Crystal record: In2Ga3As2N3 (C2)

In2Ga3As2N3 was built from In2Ga3As5 (C2; itself made from GaAs by substitution) by replacing 60% of the As by N in an ordered pattern.

The geometry is from PBEsol (420 eV cutoff) under symmetry constraints. Values from the machine-learned potential PET-MAD-S 1.6 and r2SCAN follow a separate relaxation.

Computing times, on virtual CPUs of a shared Intel Xeon (Granite Rapids) server
Method | k-points | One run
PBEsol | 5×5×4 | 1.9 min on 1 CPU
r2SCAN | 5×5×4 | 92 s on 1 CPU
PET-MAD-S 1.6 | n/a | under 1 s on 1 CPU
One run is the wall time to compute the 10-atom cell from scratch, at fixed geometry with those k-points, plus any analysis of its bands, orbitals and charges, which differs between methods.

data_In2Ga3As2N3
_symmetry_space_group_name_H-M 'C2'
_symmetry_Int_Tables_number 5
_cell_length_a 11.366
_cell_length_b 5.195
_cell_length_c 7.905
_cell_angle_alpha 90
_cell_angle_beta 133.8
_cell_angle_gamma 90
loop_
_atom_site_label
_atom_site_fract_x
_atom_site_fract_y
_atom_site_fract_z
Ga1 0.0652 0.7888 0.2574
Ga2 0 0.3938 0.5
N1 0 0.0056 0
N2 0.4049 0.0551 0.2022
As1 0.1914 0.0713 0.5903
In1 0.1845 0.2602 0.0668

In has 1 As at 2.58 and 3 N at 2.20 to 2.22 Å; Ga has 2 As at 2.40 to 2.43 and 2 N at 1.97 Å.

At 0 K, PBEsol finds no imaginary vibration at the zone centre. Its PBEsol energy of mixing from In2Ga3As5 and In2Ga3N5 in the C2 structure is +130 meV/atom.

Property | Method and value
Band gap (eV) | PBEsol gives 0.00, r2SCAN gives 0.30
Formation energy (eV/atom) | PBEsol gives −0.165, PET-MAD-S 1.6 gives −0.262, r2SCAN gives −0.259
Volume per atom (Å³) | PBEsol gives 16.84, PET-MAD-S 1.6 gives 16.97, r2SCAN gives 16.93
Bulk modulus (GPa) | PBEsol gives 109, PET-MAD-S 1.6 gives 107
Harmonic-mean electron mass (m_e) | r2SCAN gives 0.043

It has no band gap in PBEsol.